Relaxed structures: AgGaTe2

A uniaxial stress strained AgGaTe2 along [010]. Positive strain is tensile. The atoms and the rest of the lattice relaxed, so that the only stress is the imposed one.

AgGaTe2 (Amm2), -0.8% uniaxial strain along [010], relaxed in r2SCAN (VASP):
{"group": "Amm2", "cell": {"a": 8.944, "b": 8.763, "c": 12.698}, "sites": [["Ag", "4c", 0.2516, 0, 0.007], ["Ag", "4d", 0, 0.2448, 0.2462], ["Ga", "4c", 0.2477, 0, 0.4903], ["Ga", "4e", 0.5, 0.2313, 0.2609], ["Te", "2a", 0, 0, 0.1189], ["Te", "2a", 0, 0, 0.6104], ["Te", "2b", 0.5, 0, 0.1312], ["Te", "2b", 0.5, 0, 0.6314], ["Te", "8f", 0.2552, 0.248, 0.8748]]}

AgGaTe2 (Amm2), -0.8% uniaxial strain along [010], relaxed in PBEsol (VASP):
{"group": "Amm2", "cell": {"a": 8.85, "b": 8.686, "c": 12.581}, "sites": [["Ag", "4c", 0.2524, 0, 0.0054], ["Ag", "4d", 0, 0.2438, 0.2459], ["Ga", "4c", 0.2482, 0, 0.4925], ["Ga", "4e", 0.5, 0.2319, 0.2607], ["Te", "2a", 0, 0, 0.1177], ["Te", "2a", 0, 0, 0.6153], ["Te", "2b", 0.5, 0, 0.1286], ["Te", "2b", 0.5, 0, 0.6318], ["Te", "8f", 0.2517, 0.2469, 0.8745]]}

AgGaTe2 (Amm2), -1.6% uniaxial strain along [010], relaxed in r2SCAN (VASP):
{"group": "Amm2", "cell": {"a": 8.958, "b": 8.692, "c": 12.749}, "sites": [["Ag", "4c", 0.2516, 0, 0.0082], ["Ag", "4d", 0, 0.2454, 0.247], ["Ga", "4c", 0.2476, 0, 0.4901], ["Ga", "4e", 0.5, 0.2321, 0.261], ["Te", "2a", 0, 0, 0.1189], ["Te", "2a", 0, 0, 0.6093], ["Te", "2b", 0.5, 0, 0.1312], ["Te", "2b", 0.5, 0, 0.6306], ["Te", "8f", 0.2554, 0.2471, 0.8743]]}

AgGaTe2 (Amm2), -1.6% uniaxial strain along [010], relaxed in PBEsol (VASP):
{"group": "Amm2", "cell": {"a": 8.863, "b": 8.616, "c": 12.635}, "sites": [["Ag", "4c", 0.2525, 0, 0.0067], ["Ag", "4d", 0, 0.2443, 0.2466], ["Ga", "4c", 0.2481, 0, 0.4921], ["Ga", "4e", 0.5, 0.2326, 0.2608], ["Te", "2a", 0, 0, 0.1178], ["Te", "2a", 0, 0, 0.6141], ["Te", "2b", 0.5, 0, 0.1288], ["Te", "2b", 0.5, 0, 0.6309], ["Te", "8f", 0.2519, 0.2458, 0.874]]}

AgGaTe2 (Amm2), -2.4% uniaxial strain along [010], relaxed in r2SCAN (VASP):
{"group": "Amm2", "cell": {"a": 8.971, "b": 8.621, "c": 12.801}, "sites": [["Ag", "4c", 0.2517, 0, 0.0094], ["Ag", "4d", 0, 0.2459, 0.2478], ["Ga", "4c", 0.2477, 0, 0.49], ["Ga", "4e", 0.5, 0.2327, 0.2611], ["Te", "2a", 0, 0, 0.1188], ["Te", "2a", 0, 0, 0.6082], ["Te", "2b", 0.5, 0, 0.1312], ["Te", "2b", 0.5, 0, 0.63], ["Te", "8f", 0.2555, 0.2462, 0.8738]]}

AgGaTe2 (Amm2), -2.4% uniaxial strain along [010], relaxed in PBEsol (VASP):
{"group": "Amm2", "cell": {"a": 8.876, "b": 8.546, "c": 12.69}, "sites": [["Ag", "4c", 0.2525, 0, 0.0082], ["Ag", "4d", 0, 0.245, 0.2475], ["Ga", "4c", 0.2479, 0, 0.4916], ["Ga", "4e", 0.5, 0.2336, 0.2609], ["Te", "2a", 0, 0, 0.118], ["Te", "2a", 0, 0, 0.6128], ["Te", "2b", 0.5, 0, 0.129], ["Te", "2b", 0.5, 0, 0.6299], ["Te", "8f", 0.2521, 0.2447, 0.8735]]}

AgGaTe2 (Amm2), -2.4% uniaxial strain along [010], other dimensions held, relaxed in r2SCAN (VASP):
{"group": "Amm2", "cell": {"a": 8.93, "b": 8.621, "c": 12.644}, "sites": [["Ag", "4c", 0.2518, 0, 0.0085], ["Ag", "4d", 0, 0.2462, 0.2477], ["Ga", "4c", 0.2478, 0, 0.4906], ["Ga", "4e", 0.5, 0.2325, 0.2608], ["Te", "2a", 0, 0, 0.1188], ["Te", "2a", 0, 0, 0.6094], ["Te", "2b", 0.5, 0, 0.1304], ["Te", "2b", 0.5, 0, 0.6303], ["Te", "8f", 0.2552, 0.2468, 0.8739]]}

AgGaTe2 (Amm2), -2.4% uniaxial strain along [010], other dimensions held, relaxed in PBEsol (VASP):
{"group": "Amm2", "cell": {"a": 8.836, "b": 8.546, "c": 12.526}, "sites": [["Ag", "4c", 0.2526, 0, 0.0072], ["Ag", "4d", 0, 0.2451, 0.2473], ["Ga", "4c", 0.2483, 0, 0.4923], ["Ga", "4e", 0.5, 0.233, 0.2608], ["Te", "2a", 0, 0, 0.1177], ["Te", "2a", 0, 0, 0.6137], ["Te", "2b", 0.5, 0, 0.1282], ["Te", "2b", 0.5, 0, 0.6306], ["Te", "8f", 0.2519, 0.2455, 0.8736]]}
